Relaxed structures: LaTl2P2S7

The amount of Zn in LaTl2P2S7 was varied, by putting it in place of one Tl atom (3-fold site) in cells of 48 and 24 atoms. In each cell the atoms and the lattice relaxed.

LaTl2P2S7 (C2/m), relaxed in r2SCAN (our DFT code):
{"group": "C2/m", "cell": {"a": 20.824, "b": 6.687, "c": 9.672, "beta": 109.01}, "sites": [["La", "4i", 0.1558, 0.5, 0.8376], ["P", "4i", 0.0485, 0.5, 0.4763], ["P", "4i", 0.1622, 0, 0.058], ["S", "4i", 0.0197, 0.5, 0.2569], ["S", "4i", 0.2135, 0, 0.908], ["S", "4i", 0.2278, 0, 0.2661], ["S", "8j", 0.0991, 0.2517, 0.5734], ["S", "8j", 0.1004, 0.2445, 0.0234], ["Tl", "4i", 0.0115, 0, 0.2624], ["Tl", "4i", 0.1764, 0.5, 0.3013]]}

LaTl2P2S7 (C2/m), relaxed in PBEsol (our DFT code):
{"group": "C2/m", "cell": {"a": 20.359, "b": 6.55, "c": 9.56, "beta": 109.05}, "sites": [["La", "4i", 0.1552, 0.5, 0.8382], ["P", "4i", 0.0491, 0.5, 0.4755], ["P", "4i", 0.161, 0, 0.059], ["S", "4i", 0.0173, 0.5, 0.2524], ["S", "4i", 0.2127, 0, 0.905], ["S", "4i", 0.2283, 0, 0.2695], ["S", "8j", 0.0973, 0.2489, 0.0231], ["S", "8j", 0.1009, 0.246, 0.5734], ["Tl", "4i", 0.0089, 0, 0.2667], ["Tl", "4i", 0.176, 0.5, 0.2965]]}

LaTl2P2S7 (C2/m), relaxed in vdW-DF3-opt1 (Quantum ESPRESSO):
{"group": "C2/m", "cell": {"a": 20.649, "b": 6.597, "c": 9.058, "beta": 107.55}, "sites": [["La", "4i", 0.1535, 0.5, 0.8378], ["P", "4i", 0.0454, 0.5, 0.46], ["P", "4i", 0.1655, 0, 0.0746], ["S", "4i", 0.0057, 0.5, 0.2275], ["S", "4i", 0.2132, 0, 0.9026], ["S", "4i", 0.2347, 0, 0.2908], ["S", "8j", 0.0996, 0.2482, 0.5547], ["S", "8j", 0.1035, 0.2473, 0.0492], ["Tl", "4i", 0.0064, 0, 0.2493], ["Tl", "4i", 0.188, 0.5, 0.331]]}

LaTl2P2S7 (C2/m), relaxed in SG4 (VASP):
{"group": "C2/m", "cell": {"a": 20.324, "b": 6.537, "c": 9.609, "beta": 109.31}, "sites": [["La", "4i", 0.1551, 0.5, 0.8384], ["P", "4i", 0.0492, 0.5, 0.4763], ["P", "4i", 0.161, 0, 0.0577], ["S", "4i", 0.0171, 0.5, 0.2545], ["S", "4i", 0.2126, 0, 0.9053], ["S", "4i", 0.2282, 0, 0.2671], ["S", "8j", 0.0974, 0.2488, 0.0215], ["S", "8j", 0.101, 0.2465, 0.5739], ["Tl", "4i", 0.0069, 0, 0.2706], ["Tl", "4i", 0.1754, 0.5, 0.2939]]}

LaTl2P2S7 (C2/m), relaxed in HSE06 (our DFT code):
{"group": "C2/m", "cell": {"a": 21.59, "b": 6.674, "c": 9.858, "beta": 110.32}, "sites": [["La", "4i", 0.1597, 0.5, 0.8396], ["P", "4i", 0.0481, 0.5, 0.4828], ["P", "4i", 0.1636, 0, 0.0527], ["S", "4i", 0.0243, 0.5, 0.2674], ["S", "4i", 0.213, 0, 0.908], ["S", "4i", 0.2283, 0, 0.2588], ["S", "8j", 0.0967, 0.2522, 0.5833], ["S", "8j", 0.104, 0.2457, 0.0153], ["Tl", "4i", 0.0053, 0, 0.2705], ["Tl", "4i", 0.1718, 0.5, 0.294]]}

Zn substituting for Tl (3-fold site) in LaTl2P2S7 (C2/m), 12.5% Zn, relaxed in r2SCAN (our DFT code):
48
Lattice="-10.4562 3.4055 0.08 3.0242 6.7581 -9.1822 3.0398 -6.802 -9.2064" pbc="T T T"
S -0.508 3.316 -15.963
Tl -4.948 3.498 -15.883
S 2.659 1.715 -14.546
S 2.672 -1.694 -14.405
P -4.846 0.046 -13.948
P 3.381 3.365 -13.667
S -4.137 1.743 -13.08
S -4.067 5.199 -13.092
Tl 0.21 -3.439 -12.01
Tl 3.651 -0.161 -11.658
S 3.356 -3.434 -11.581
S -0.972 -0.001 -11.65
S 3.517 3.271 -11.601
La -3.706 0.145 -10.65
La -3.682 6.913 -10.664
Zn 1.655 3.283 -10.376
S -2.693 -3.691 -10.038
S -2.656 3.093 -9.969
P -0.285 -0.176 -9.769
P -0.264 6.833 -9.766
S 1.001 -1.738 -9.525
S 0.866 -5.055 -9.396
S 1.086 5.199 -9.326
S 0.866 1.59 -9.154
S -5.342 -1.794 -9.057
S -5.298 5.008 -9.015
S -5.479 1.738 -8.892
S -5.503 8.491 -8.931
P -4.237 -3.48 -8.682
P -4.205 3.317 -8.631
S -1.811 -0.37 -8.381
S -1.783 6.542 -8.385
La -0.77 -3.257 -7.744
La -0.75 3.573 -7.687
S -7.843 0.062 -6.8
S -3.506 3.36 -6.724
Tl -7.91 3.486 -6.691
S -7.802 6.824 -6.749
Tl -4.681 -0.13 -6.444
Tl -4.66 6.765 -6.447
S -0.354 1.78 -5.313
S -0.424 -1.7 -5.223
P -7.902 0.071 -4.795
P 0.398 3.413 -4.387
S -7.202 1.763 -3.922
S -7.123 5.205 -3.823
S -3.978 0.05 -2.477
Tl 0.599 0.143 -2.491

Zn substituting for Tl (3-fold site) in LaTl2P2S7 (C2/m), 12.5% Zn, relaxed in PBEsol (our DFT code):
48
Lattice="-10.1883 3.37 0.1437 2.9781 6.6116 -9.1686 3.0291 -6.6971 -9.2123" pbc="T T T"
S -0.426 3.208 -15.93
Tl -4.83 3.472 -15.709
S 2.634 1.605 -14.552
S 2.629 -1.657 -14.377
P -4.623 0.054 -13.894
P 3.34 3.265 -13.664
S -3.918 1.752 -13.019
S -3.845 5.069 -13.028
Tl 0.261 -3.362 -11.907
Tl 3.682 -0.194 -11.694
S 3.372 -3.413 -11.564
S -0.874 0.008 -11.613
S 3.523 3.152 -11.595
La -3.574 0.133 -10.613
La -3.55 6.768 -10.607
Zn 1.726 3.206 -10.296
S -2.548 -3.648 -10.031
S -2.522 3.022 -9.934
P -0.203 -0.183 -9.726
P -0.174 6.719 -9.724
S 1.096 -1.74 -9.484
S 0.996 -4.918 -9.364
S 1.188 5.124 -9.256
S 0.931 1.543 -9.051
S -5.214 -1.754 -9.048
S -5.187 4.928 -8.99
S -5.352 1.661 -8.872
S -5.397 8.279 -8.918
P -4.096 -3.437 -8.668
P -4.078 3.241 -8.595
S -1.738 -0.41 -8.344
S -1.692 6.425 -8.326
La -0.68 -3.221 -7.735
La -0.668 3.532 -7.651
S -7.617 0.097 -6.747
S -3.387 3.292 -6.685
S -7.632 6.729 -6.709
Tl -4.507 -0.147 -6.515
Tl -7.797 3.444 -6.482
Tl -4.524 6.61 -6.512
S -0.363 1.702 -5.312
S -0.418 -1.649 -5.236
P -7.639 0.095 -4.731
P 0.38 3.337 -4.375
S -6.954 1.789 -3.842
S -6.889 5.098 -3.771
S -3.841 0.09 -2.45
Tl 0.653 0.111 -2.547

Zn substituting for Tl (3-fold site) in LaTl2P2S7 (C2/m), 12.5% Zn, relaxed in SG4 (VASP):
48
Lattice="-10.1965 3.3699 0.1922 3.018 6.5969 -9.2026 3.0728 -6.6999 -9.2582" pbc="T T T"
S -0.353 3.187 -15.987
Tl -4.834 3.423 -15.691
S 2.678 1.611 -14.568
S 2.729 -1.655 -14.465
P -4.562 0.03 -13.921
P 3.403 3.268 -13.71
S -3.83 1.715 -13.062
S -3.821 5.044 -13.013
Tl 0.32 -3.367 -11.917
Tl 3.829 -0.152 -11.81
S 3.451 -3.388 -11.641
S -0.841 -0.035 -11.621
S 3.588 3.196 -11.645
La -3.537 0.122 -10.632
La -3.513 6.762 -10.605
Zn 1.826 3.19 -10.281
S -2.516 -3.651 -10.045
S -2.485 3.01 -9.959
P -0.176 -0.213 -9.74
P -0.143 6.717 -9.732
S 1.12 -1.758 -9.483
S 1.028 -4.915 -9.385
S 1.212 5.122 -9.281
S -5.167 -1.762 -9.068
S 0.952 1.517 -9.089
S -5.14 4.908 -9.017
S -5.299 1.651 -8.888
S -5.36 8.268 -8.921
P -4.056 -3.441 -8.685
P -4.029 3.228 -8.618
S -1.706 -0.425 -8.363
S -1.649 6.424 -8.332
La -0.653 -3.239 -7.75
La -0.622 3.518 -7.683
S -7.613 0.073 -6.705
S -3.335 3.29 -6.719
S -7.629 6.701 -6.686
Tl -4.49 -0.156 -6.541
Tl -4.508 6.579 -6.532
Tl -7.89 3.415 -6.411
S -0.379 -1.641 -5.271
S -0.351 1.721 -5.318
P -7.63 0.082 -4.696
P 0.412 3.349 -4.399
S -6.928 1.768 -3.823
S -6.893 5.082 -3.744
Tl 0.707 0.125 -2.581
S -3.851 0.109 -2.415

Zn substituting for Tl (3-fold site) in LaTl2P2S7 (C2/m), 12.5% Zn, relaxed in HSE06 (our DFT code):
48
Lattice="-10.7428 3.4425 0.1628 3.153 6.7508 -9.2534 3.2044 -6.8477 -9.3053" pbc="T T T"
S -0.361 3.292 -16.1
Tl -5.167 3.5 -15.862
S 2.843 1.721 -14.679
S 2.939 -1.739 -14.63
P -4.879 0.048 -13.978
P 3.565 3.354 -13.768
S -4.195 1.736 -13.084
S -4.176 5.229 -13.076
Tl 0.37 -3.491 -12.03
S 3.502 -3.469 -11.779
Tl 3.926 -0.21 -11.789
S -0.935 -0.032 -11.688
S 3.646 3.25 -11.706
La -3.653 0.143 -10.688
La -3.688 6.927 -10.681
Zn 1.759 3.283 -10.474
S -2.651 -3.757 -10.064
S -2.664 3.047 -10.027
P -0.232 -0.185 -9.813
P -0.268 6.817 -9.785
S 1.05 -1.745 -9.555
S 0.868 -5.1 -9.393
S 1.084 5.181 -9.387
S -5.294 -1.82 -9.154
S 0.89 1.592 -9.235
S -5.292 4.979 -9.09
S -5.481 1.708 -8.972
S -5.52 8.507 -8.977
P -4.21 -3.512 -8.745
P -4.212 3.286 -8.696
S -1.758 -0.388 -8.435
S -1.789 6.464 -8.433
La -0.748 -3.243 -7.785
La -0.762 3.554 -7.775
S -3.501 3.325 -6.8
S -8.029 0.098 -6.717
S -7.911 6.869 -6.669
Tl -8.265 3.562 -6.564
Tl -4.849 -0.17 -6.51
Tl -4.773 6.77 -6.497
S -0.247 1.794 -5.428
S -0.355 -1.707 -5.271
P -8.131 0.103 -4.717
P 0.472 3.425 -4.476
S -7.439 1.785 -3.829
S -7.347 5.26 -3.728
Tl 0.736 0.158 -2.539
S -4.118 0.097 -2.42

Zn substituting for Tl (3-fold site) in LaTl2P2S7 (C2/m), 25% Zn, relaxed in r2SCAN (our DFT code):
24
Lattice="0 6.8122 0 -3.0761 0 9.1872 10.6427 -3.4061 -0.0627" pbc="T T T"
S 2.005 1.643 0.093
S 2.005 5.169 0.093
P 3.186 0 0.415
S 5.628 3.406 0.761
La 6.614 0 1.37
Tl -0.444 0 2.301
S 3.868 0 2.331
S -0.325 3.406 2.333
Tl 2.797 3.406 2.63
S 7.194 -1.671 3.76
S 7.194 1.671 3.76
P -0.485 3.406 4.326
P 7.939 0 4.583
S 0.226 1.738 5.245
S 0.226 5.074 5.245
Tl 8.329 3.406 6.487
S 3.43 3.406 6.643
S 8.023 0 6.667
La 0.712 3.406 7.644
Zn 6.174 0 7.899
S 1.658 0 8.246
P 4.085 3.406 8.532
S 5.38 -1.739 9.064
S 5.38 1.739 9.064

Zn substituting for Tl (3-fold site) in LaTl2P2S7 (C2/m), 25% Zn, relaxed in PBEsol (our DFT code):
24
Lattice="0 6.67 0 -3.0973 0 9.2947 10.2999 -3.335 -0.2028" pbc="T T T"
S 8.254 -1.711 -0.144
S 8.254 1.711 -0.144
S 1.82 1.648 0.019
S 1.82 5.022 0.019
P 3.004 0 0.349
S 5.43 3.335 0.72
La 6.389 0 1.299
S 3.681 0 2.268
S -0.409 3.335 2.347
Tl -0.466 0 2.411
Tl 2.666 3.335 2.457
S 6.862 -1.678 3.657
S 6.862 1.678 3.657
P -0.495 3.335 4.365
P 7.6 0 4.485
S 0.219 1.667 5.288
S 0.219 5.003 5.288
Tl 8.039 3.335 6.308
S 7.744 0 6.583
S 3.229 3.335 6.706
La 0.535 3.335 7.695
Zn 6.048 0 8.005
S 1.455 0 8.278
P 3.871 3.335 8.595

Zn substituting for Tl (3-fold site) in LaTl2P2S7 (C2/m), 25% Zn, relaxed in SG4 (VASP):
24
Lattice="0 6.6571 0 -3.1539 0 9.3941 10.2501 -3.3285 -0.2857" pbc="T T T"
S 8.224 -1.716 -0.204
S 8.224 1.716 -0.204
S 1.817 1.647 -0.039
S 1.817 5.01 -0.039
P 2.997 0 0.296
S 5.423 3.329 0.67
La 6.378 0 1.245
S 3.675 0 2.205
S -0.478 3.329 2.388
Tl 2.615 3.329 2.391
Tl -0.704 0 2.595
S 6.787 -1.671 3.629
S 6.787 1.671 3.629
P -0.53 3.329 4.407
P 7.525 0 4.456
S 0.188 1.67 5.322
S 0.188 4.987 5.322
Tl 7.972 3.329 6.307
S 7.671 0 6.546
S 3.162 3.329 6.767
La 0.47 3.329 7.742
Zn 6.074 0 8.104
S 1.386 0 8.327
P 3.795 3.329 8.648

Zn substituting for Tl (3-fold site) in LaTl2P2S7 (C2/m), 25% Zn, relaxed in HSE06 (our DFT code):
24
Lattice="0 6.8097 0 -3.2019 0 9.0678 11.1276 -3.4048 -0.0453" pbc="T T T"
S 2.256 1.644 0.102
S 2.256 5.166 0.102
P 3.429 0 0.428
S 5.944 3.405 0.757
La 6.873 0 1.33
Tl -0.723 0 2.333
S 4.138 0 2.327
S -0.268 3.405 2.343
Tl 2.873 3.405 2.66
S 7.63 -1.664 3.675
S 7.63 1.664 3.675
P -0.536 3.405 4.313
P 8.362 0 4.522
S 0.149 1.744 5.253
S 0.149 5.066 5.253
Tl 8.805 -3.405 6.526
S 3.531 3.405 6.514
S 8.332 0 6.591
La 0.866 3.405 7.576
Zn 6.361 0 7.667
S 1.763 0 8.134
P 4.252 3.405 8.388
S 5.518 -1.695 8.901
S 5.518 1.695 8.901
